Crystal record: SrMgTi2O6 (Fm-3m)

SrMgTi2O6 was derived from SrTiO3 (I4/mcm) by replacing 50% of the Sr by Ba in an ordered pattern, then replacing Ba by Mg.

How was it computed?
The geometry is from PBEsol (GPAW, 800 eV cutoff) under symmetry constraints. Values from the machine-learned potential MACE-MPA-0 and RPBE (VASP) follow a separate relaxation.

Computing times, on virtual CPUs of a shared server
Method | k-points | One run
PBEsol (GPAW) | 6×6×6 | 99 s on 2 CPUs
RPBE (VASP) | 6×6×6 | not given
MACE-MPA-0 | n/a | under 1 s on 1 CPU
One run is the wall time to compute the 10-atom cell from scratch, at fixed geometry with those k-points, plus any analysis of its bands, orbitals and charges, which differs between methods.

A machine-learned potential finds that this structure, once disturbed, distorts and gains at least 136 meV per atom.

Where are the atoms?
The crystal is cubic (Fm-3m). Its primitive cell in JSON:
{"lattice_angstrom": [[2.7261, -2.7261, 3.8553], [-2.7261, 2.7261, 3.8553], [-2.7261, -2.7261, -3.8553]], "species": ["O", "O", "O", "O", "O", "O", "Ti", "Ti", "Mg", "Sr"], "fractional": [[0.75, 0.25, 0.0], [0.25, 0.25, 0.5], [0.75, 0.75, 0.5], [0.25, 0.75, 0.0], [0.75, 0.75, 0.0], [0.25, 0.25, 0.0], [0.0, 0.0, 0.0], [0.5, 0.5, 0.0], [0.75, 0.25, 0.5], [0.25, 0.75, 0.5]]}

What does the calculation predict?
Property | PBEsol | MACE-MPA-0 | RPBE
Band gap (eV) | 1.94 | n/a | 1.87
Formation energy (eV/atom) | −2.900 | −2.971 | −2.633
Volume per atom (Å³) | 11.46 | 11.82 | 12.10
Bulk modulus (GPa) | 190 | 181 | n/a

In PBEsol the gap is direct; the valence edge is mainly O p; the conduction edge is mainly Ti d.

What is known of its stability?
At 0 K, MACE-MPA-0 finds it unstable, with imaginary vibration at the zone centre (down to 256i cm⁻¹).